Relaxed structures: Y3AuZn2

Films of Y3AuZn2 were cut with (10-10) or (11-20) faces. Each has the bulk's composition, and bare surfaces. Indices refer to the conventional cell of the ordered crystal (P-3m1). On the cubic axes of the simpler crystal in which Zn and Au aren't told apart, (10-10) is of the type {211} and (11-20) is of the type {110}. The in-plane lattice was held at the bulk's, and all atoms relaxed.

Y3AuZn2 (P-3m1), relaxed in r2SCAN+SOC:
{"group": "P-3m1", "cell": {"a": 5.04, "c": 6.191}, "sites": [["Au", "1b", 0, 0, 0.5], ["Y", "1a", 0, 0, 0], ["Y", "2d", "1/3", "2/3", 0.3386], ["Zn", "2d", "1/3", "2/3", 0.8517]]}

The (10-10) surface of Y3AuZn2 (P-3m1), 13.0 Å film, relaxed in r2SCAN:
18
Lattice="5.0456 0 0 0 6.1968 0 0 0 24.5386" pbc="T T F"
Y 0 2.317 6.535
Zn 0 5.401 6.49
Y 2.523 6.11 7.798
Au 2.523 2.931 8.043
Zn 0 0.977 9.243
Y 0 4.144 9.405
Y 2.523 2.021 10.824
Zn 2.523 5.214 10.765
Y 0 0 12.269
Au 0 3.098 12.269
Y 2.523 4.176 13.715
Zn 2.523 0.983 13.774
Y 0 2.053 15.134
Zn 0 5.219 15.295
Au 2.523 3.266 16.496
Y 2.523 0.087 16.741
Zn 0 0.796 18.049
Y 0 3.88 18.004

The (10-10) surface of Y3AuZn2 (P-3m1), 13.0 Å film, relaxed in PBEsol:
18
Lattice="4.9923 0 0 0 6.1233 0 0 0 24.5386" pbc="T T F"
Zn 0 5.295 6.547
Y 0 2.25 6.603
Y 2.496 6.046 7.862
Au 2.496 2.905 8.078
Zn 0 0.973 9.295
Y 0 4.101 9.43
Y 2.496 1.996 10.84
Zn 2.496 5.151 10.788
Y 0 0 12.269
Au 0 3.062 12.269
Y 2.496 4.127 13.699
Zn 2.496 0.972 13.75
Y 0 2.022 15.109
Zn 0 5.15 15.244
Au 2.496 3.218 16.46
Y 2.496 0.077 16.677
Y 0 3.873 17.936
Zn 0 0.828 17.992

The (10-10) surface of Y3AuZn2 (P-3m1), 13.0 Å film, relaxed in r2SCAN+SOC:
18
Lattice="5.0397 0 0 0 6.1879 0 0 0 24.5386" pbc="T T F"
Y 0 2.334 6.54
Zn 0 5.411 6.487
Y 2.52 6.104 7.798
Au 2.52 2.927 8.057
Zn 0 0.971 9.241
Y 0 4.134 9.411
Y 2.52 2.022 10.83
Zn 2.52 5.217 10.759
Y 0 0 12.269
Au 0 3.094 12.269
Y 2.52 4.166 13.709
Zn 2.52 0.971 13.779
Y 0 2.054 15.127
Zn 0 5.217 15.297
Au 2.52 3.261 16.482
Y 2.52 0.084 16.74
Y 0 3.854 17.999
Zn 0 0.777 18.051

The (11-20) surface of Y3AuZn2 (P-3m1), 12.5 Å film, relaxed in r2SCAN:
30
Lattice="6.1968 0 0 0 8.7392 0 0 0 22.9927" pbc="T T F"
Y 4.108 1.484 6.442
Y 0 4.37 6.443
Y 2.089 7.255 6.442
Zn 0.953 1.403 6.503
Zn 5.244 7.336 6.503
Au 3.098 4.37 6.756
Au 3.098 0 8.838
Zn 5.248 2.923 8.917
Zn 0.949 5.816 8.917
Y 0 0 9.014
Y 2.076 2.894 9.011
Y 4.12 5.845 9.011
Y 4.1 1.45 11.496
Zn 0.913 1.461 11.496
Y 0 4.37 11.496
Au 3.098 4.37 11.496
Y 2.097 7.29 11.496
Zn 5.284 7.278 11.496
Y 0 0 13.978
Y 2.076 2.894 13.981
Y 4.12 5.845 13.981
Zn 5.248 2.923 14.075
Zn 0.949 5.816 14.075
Au 3.098 0 14.155
Au 3.098 4.37 16.237
Zn 0.953 1.403 16.489
Zn 5.244 7.336 16.489
Y 4.108 1.484 16.551
Y 0 4.37 16.55
Y 2.089 7.255 16.551

The (11-20) surface of Y3AuZn2 (P-3m1), 12.5 Å film, relaxed in PBEsol:
30
Lattice="6.1233 0 0 0 8.647 0 0 0 22.9927" pbc="T T F"
Y 4.057 1.476 6.488
Y 0 4.323 6.501
Y 2.066 7.171 6.488
Zn 0.95 1.394 6.566
Zn 5.173 7.253 6.566
Au 3.062 4.323 6.815
Au 3.062 0 8.849
Zn 5.169 2.889 8.939
Zn 0.955 5.758 8.939
Y 0 0 9.035
Y 2.038 2.862 9.047
Y 4.085 5.785 9.047
Zn 0.894 1.439 11.496
Y 4.055 1.43 11.496
Y 0 4.323 11.496
Au 3.062 4.323 11.496
Y 2.068 7.217 11.496
Zn 5.229 7.208 11.496
Y 2.038 2.862 13.946
Y 4.085 5.785 13.946
Y 0 0 13.958
Au 3.062 0 14.144
Zn 5.169 2.889 14.054
Zn 0.955 5.758 14.054
Au 3.062 4.323 16.178
Zn 0.95 1.394 16.426
Zn 5.173 7.253 16.426
Y 4.057 1.476 16.505
Y 0 4.323 16.491
Y 2.066 7.171 16.505

The (11-20) surface of Y3AuZn2 (P-3m1), 12.5 Å film, relaxed in r2SCAN+SOC:
30
Lattice="6.1879 0 0 0 8.729 0 0 0 22.9927" pbc="T T F"
Y 4.089 1.491 6.443
Y 0 4.365 6.444
Y 2.098 7.238 6.443
Zn 0.946 1.397 6.499
Zn 5.242 7.332 6.499
Au 3.094 4.365 6.773
Au 3.094 0 8.83
Zn 5.243 2.922 8.916
Zn 0.945 5.807 8.916
Y 0 0 9.01
Y 2.075 2.889 9.018
Y 4.113 5.84 9.018
Y 4.089 1.445 11.496
Zn 0.9 1.453 11.496
Y 0 4.365 11.496
Au 3.094 4.365 11.496
Y 2.099 7.284 11.496
Zn 5.288 7.276 11.496
Y 0 0 13.983
Y 2.075 2.889 13.974
Y 4.113 5.84 13.974
Zn 5.243 2.922 14.077
Zn 0.945 5.807 14.077
Au 3.094 0 14.163
Au 3.094 4.365 16.219
Zn 0.946 1.397 16.493
Y 0 4.365 16.549
Zn 5.242 7.332 16.493
Y 4.089 1.491 16.55
Y 2.098 7.238 16.55
